Relaxed structures: NiAl3

In NiAl3, one Al atom in 24 (next to 10 Al and 2 Ni) was replaced by Zn, Ga or Ge. All runs used one cell of 32 atoms, in which the atoms and the lattice relaxed.

Zn substituting for Al (next to 10 Al and 2 Ni) in NiAl3 (Pmmm), 1 in 24, relaxed in r2SCAN (VASP):
{"group": "Fmmm", "cell": {"a": 10.954, "b": 11.086, "c": 14.413}, "sites": [["Al", "4b", 0, 0, 0.5], ["Al", "8c", 0, 0.25, 0.25], ["Al", "8h", 0, 0.2493, 0.5], ["Al", "8i", 0, 0, 0.2503], ["Al", "32p", 0.1323, 0.1242, 0.1235], ["Al", "32p", 0.1338, 0.1256, 0.3748], ["Ni", "8d", 0.25, 0, 0.25], ["Ni", "8e", 0.25, 0.25, 0], ["Ni", "8f", 0.25, 0.25, 0.25], ["Ni", "8g", 0.2449, 0, 0.5], ["Zn", "4a", 0, 0, 0]]}

Zn substituting for Al (next to 10 Al and 2 Ni) in NiAl3 (Pmmm), 1 in 24, relaxed in PBEsol (VASP):
{"group": "Fmmm", "cell": {"a": 11.051, "b": 11.098, "c": 14.4}, "sites": [["Al", "4b", 0, 0, 0.5], ["Al", "8d", 0.25, 0, 0.25], ["Al", "8g", 0.2496, 0, 0.5], ["Al", "8i", 0, 0, 0.2502], ["Al", "32p", 0.1239, 0.1333, 0.1233], ["Al", "32p", 0.1256, 0.1349, 0.3747], ["Ni", "8c", 0, 0.25, 0.25], ["Ni", "8e", 0.25, 0.25, 0], ["Ni", "8f", 0.25, 0.25, 0.25], ["Ni", "8h", 0, 0.2441, 0.5], ["Zn", "4a", 0, 0, 0]]}

Ga substituting for Al (next to 10 Al and 2 Ni) in NiAl3 (Pmmm), 1 in 24, relaxed in r2SCAN (VASP):
{"group": "Fmmm", "cell": {"a": 11.06, "b": 11.078, "c": 14.387}, "sites": [["Al", "4b", 0, 0, 0.5], ["Al", "8d", 0.25, 0, 0.25], ["Al", "8g", 0.2497, 0, 0.5], ["Al", "8i", 0, 0, 0.2492], ["Al", "32p", 0.1248, 0.1349, 0.1245], ["Al", "32p", 0.1253, 0.1332, 0.3745], ["Ga", "4a", 0, 0, 0], ["Ni", "8c", 0, 0.25, 0.25], ["Ni", "8e", 0.25, 0.25, 0], ["Ni", "8f", 0.25, 0.25, 0.25], ["Ni", "8h", 0, 0.2415, 0.5]]}

Ga substituting for Al (next to 10 Al and 2 Ni) in NiAl3 (Pmmm), 1 in 24, relaxed in PBEsol (VASP):
{"group": "Fmmm", "cell": {"a": 11.035, "b": 11.175, "c": 14.403}, "sites": [["Al", "4b", 0, 0, 0.5], ["Al", "8d", 0.25, 0, 0.25], ["Al", "8g", 0.25, 0, 0.5], ["Al", "8i", 0, 0, 0.2487], ["Al", "32p", 0.1247, 0.1359, 0.1243], ["Al", "32p", 0.1254, 0.1338, 0.3744], ["Ga", "4a", 0, 0, 0], ["Ni", "8c", 0, 0.25, 0.25], ["Ni", "8e", 0.25, 0.25, 0], ["Ni", "8f", 0.25, 0.25, 0.25], ["Ni", "8h", 0, 0.2409, 0.5]]}

Ge substituting for Al (next to 10 Al and 2 Ni) in NiAl3 (Pmmm), 1 in 24, relaxed in r2SCAN (VASP):
{"group": "Fmmm", "cell": {"a": 11.034, "b": 11.171, "c": 14.338}, "sites": [["Al", "4b", 0, 0, 0.5], ["Al", "8d", 0.25, 0, 0.25], ["Al", "8g", 0.2494, 0, 0.5], ["Al", "8i", 0, 0, 0.2484], ["Al", "32p", 0.1248, 0.137, 0.1248], ["Al", "32p", 0.1252, 0.1326, 0.3741], ["Ge", "4a", 0, 0, 0], ["Ni", "8c", 0, 0.25, 0.25], ["Ni", "8e", 0.25, 0.25, 0], ["Ni", "8f", 0.25, 0.25, 0.25], ["Ni", "8h", 0, 0.2384, 0.5]]}

Ge substituting for Al (next to 10 Al and 2 Ni) in NiAl3 (Pmmm), 1 in 24, relaxed in PBEsol (VASP):
{"group": "Fmmm", "cell": {"a": 11.009, "b": 11.28, "c": 14.341}, "sites": [["Al", "4b", 0, 0, 0.5], ["Al", "8d", 0.25, 0, 0.25], ["Al", "8g", 0.2498, 0, 0.5], ["Al", "8i", 0, 0, 0.2479], ["Al", "32p", 0.1247, 0.1382, 0.1246], ["Al", "32p", 0.1253, 0.1332, 0.374], ["Ge", "4a", 0, 0, 0], ["Ni", "8c", 0, 0.25, 0.25], ["Ni", "8e", 0.25, 0.25, 0], ["Ni", "8f", 0.25, 0.25, 0.25], ["Ni", "8h", 0, 0.2378, 0.5]]}
